Crystal record: ZnCdHg3STe4 (Cm)

This crystal was built from Cd2Hg3STe4 (Cm; itself made from HgTe by substitution) by replacing 50% of the Cd by Zn in an ordered pattern.

The geometry is from r2SCAN (our DFT code, 500 eV cutoff) under symmetry constraints. Values from the hybrid HSE06 (our DFT code) and PBEsol (our DFT code) follow a separate relaxation.

Computing times, on virtual CPUs of a shared AMD EPYC server
Method | k-points | One run
r2SCAN (our DFT code) | 6×4×6 | 3.6 min on 1 CPU
PBEsol (our DFT code) | 6×4×6 | 3 min on 1 CPU
r2SCAN+D3(BJ)-ATM (our DFT code) | 6×4×6 | 2.1 min on 1 CPU
HSE06 (our DFT code) | 4×3×4 | 57 s on 4 CPUs
HISS+SOC (our DFT code) | 4×3×4 | 3.8 min on 16 CPUs
One run is the wall time to compute the 10-atom cell from scratch, at fixed geometry with those k-points, plus any analysis of its bands, orbitals and charges, which differs between methods. Semilocal runs correct the energies, forces and stresses of HSE06 (our DFT code) and HISS+SOC (our DFT code) for a coarse k-mesh, and a single run's time leaves them out.

Spin-orbit coupling is left out of the properties listed below, though the crystal holds Hg and Te. The formation energy's elemental references include the S8 molecule. The HSE06 k-mesh is coarse, which can put its gap about 0.1 eV off.

The crystal is monoclinic (Cm). Its primitive cell in POSCAR format:
ZnCdHg3STe4
1.0
4.4879 0 0
0 -6.3462 0.0114
-2.244 3.1857 -11.2095
S Zn Cd Te Hg
1 1 1 4 3
Direct
0.699 0.4542 0.398
0.9991 0.9884 0.9982
0.6069 0.5948 0.2138
0.5046 0.2224 0.0093
0.0973 0.8541 0.1947
0.2964 0.0595 0.5928
0.9011 0.6611 0.8022
0.1968 0.2319 0.3935
0.7924 0.7873 0.5847
0.4064 0.3963 0.8127

Property | Method and value
Band gap (eV) | r2SCAN gives 0.04, HSE06 gives 0.45, PBEsol gives 0.00
Formation energy (eV/atom) | r2SCAN gives −0.347, HSE06 gives −0.402, PBEsol gives −0.252
Volume per atom (Å³) | r2SCAN gives 31.91, HSE06 gives 31.96, PBEsol gives 31.03
Bulk modulus (GPa) | PBEsol gives 46
Harmonic-mean electron mass (m_e) | HSE06 gives 0.048
Harmonic-mean hole mass (m_e) | HSE06 gives 0.12

The r2SCAN gap is so narrow that the bands may be crossed or inverted. BLYP in the program VASP disagrees on the volume per atom, giving 35.72 Å³.

At 0 K, r2SCAN finds no imaginary vibration at the zone centre.